AuAlTe2 (I-42d)

AuAlTe2 was derived from AgAlTe2 (I-42d) by replacing Ag by Au.

How was it computed?
Our DFT code relaxed the cell in HSE06, with our DFT code's soft PAW datasets, plane waves to 420 eV, Gaussian smearing of 0.02 eV. A copy was also relaxed with r2SCAN (our DFT code) and the machine-learned potential PET-MAD-S 1.6.

Computing times, on virtual CPUs of a shared AMD EPYC server
Method | k-points | One run
HSE06 (our DFT code) | 6×6×6 | 72 s on 8 CPUs
r2SCAN (our DFT code) | 6×6×6 | 76 s on 1 CPU
MS2 (GPAW) | 6×6×6 | not given
MVS (VASP) | 6×6×6 | not given
revM06 (VASP) | 3×3×3 | not given
PET-MAD-S 1.6 | n/a | under 1 s on 1 CPU
One run is the wall time to compute the 8-atom cell from scratch, at fixed geometry with those k-points, plus any analysis of its bands, orbitals and charges, which differs between methods. Semilocal runs correct the energies, forces and stresses of revM06 (VASP) for a coarse k-mesh, and a single run's time leaves them out.

Spin-orbit coupling is left out of the properties listed below, though the crystal holds Te.

What does the calculation predict?
Property | Method and value
Band gap (eV) | HSE06 gives 1.15, r2SCAN gives 0.73
Formation energy (eV/atom) | HSE06 gives −0.406, r2SCAN gives −0.348, PET-MAD-S 1.6 gives −0.360
Volume per atom (Å³) | HSE06 gives 29.98, r2SCAN gives 30.02, PET-MAD-S 1.6 gives 29.98
Harmonic-mean electron mass (m_e) | r2SCAN gives 0.075
Harmonic-mean hole mass (m_e) | r2SCAN gives 0.18

In HSE06 the gap is direct. revM06 typically makes a semiconductor's gap 1.3 eV too wide. The hybrid revM06 in the program VASP disagrees on the band gap, giving 2.71 eV. MVS in the program VASP disagrees on the band gap, giving 1.90 eV.

What is known of its stability?
At 0 K, HSE06 finds no imaginary vibration at the zone centre, though PET-MAD-S 1.6 finds a vibration that is very soft or unstable.

Where are the atoms?
The crystal is tetragonal (I-42d). Its primitive cell in POSCAR format:
AuAlTe2
1.0
-3.131 3.131 6.1168
3.131 -3.131 6.1168
3.131 3.131 -6.1168
Al Au Te
2 2 4
Direct
0.25 0.75 0.5
0.5 0.5 0
0.75 0.25 0.5
0 0 0
0.6104 0.625 0.4854
0.375 0.8604 0.9854
0.1396 0.125 0.5146
0.875 0.3896 0.0146